Relaxed structures: TiTaMo2

In TiTaMo2, every Mo atom was replaced by Cu or Ru. Each began in the structure of TiTaMo2, and the atoms and the lattice relaxed within its symmetry.

TiTaMo2 (Fm-3m), relaxed in PBE (VASP):
{"group": "Fm-3m", "cell": {"a": 6.401}, "sites": [["Mo", "8c", 0.25, 0.25, 0.25], ["Ta", "4a", 0, 0, 0], ["Ti", "4b", 0, 0, 0.5]]}

TiTaMo2 (Fm-3m), relaxed in revPBE (GPAW):
{"group": "Fm-3m", "cell": {"a": 6.426}, "sites": [["Mo", "8c", 0.25, 0.25, 0.25], ["Ta", "4a", 0, 0, 0], ["Ti", "4b", 0, 0, 0.5]]}

TiTaCu2 (Fm-3m), unstable to distortion according to a learned potential, relaxed in revPBE (GPAW):
{"group": "Fm-3m", "cell": {"a": 6.234}, "sites": [["Cu", "8c", 0.25, 0.25, 0.25], ["Ta", "4a", 0, 0, 0], ["Ti", "4b", 0, 0, 0.5]]}

TiTaRu2 (Fm-3m), relaxed in PBE (VASP):
{"group": "Fm-3m", "cell": {"a": 6.259}, "sites": [["Ru", "8c", 0.25, 0.25, 0.25], ["Ta", "4a", 0, 0, 0], ["Ti", "4b", 0, 0, 0.5]]}

TiTaRu2 (Fm-3m), relaxed in revPBE (GPAW):
{"group": "Fm-3m", "cell": {"a": 6.285}, "sites": [["Ru", "8c", 0.25, 0.25, 0.25], ["Ta", "4a", 0, 0, 0], ["Ti", "4b", 0, 0, 0.5]]}

TiTaRu2 (Fm-3m), held on the lattice of TiTaMo2, relaxed in PBE (VASP):
{"group": "Fm-3m", "cell": {"a": 6.401}, "sites": [["Ru", "8c", 0.25, 0.25, 0.25], ["Ta", "4a", 0, 0, 0], ["Ti", "4b", 0, 0, 0.5]]}

TiTaRu2 (Fm-3m), held on the lattice of TiTaMo2, relaxed in revPBE (GPAW):
{"group": "Fm-3m", "cell": {"a": 6.426}, "sites": [["Ru", "8c", 0.25, 0.25, 0.25], ["Ta", "4a", 0, 0, 0], ["Ti", "4b", 0, 0, 0.5]]}

TiTaRu2 (Fm-3m), held on the lattice of TiTaMo2, relaxed in r2SCAN (GPAW):
{"group": "Fm-3m", "cell": {"a": 6.383}, "sites": [["Ru", "8c", 0.25, 0.25, 0.25], ["Ta", "4a", 0, 0, 0], ["Ti", "4b", 0, 0, 0.5]]}
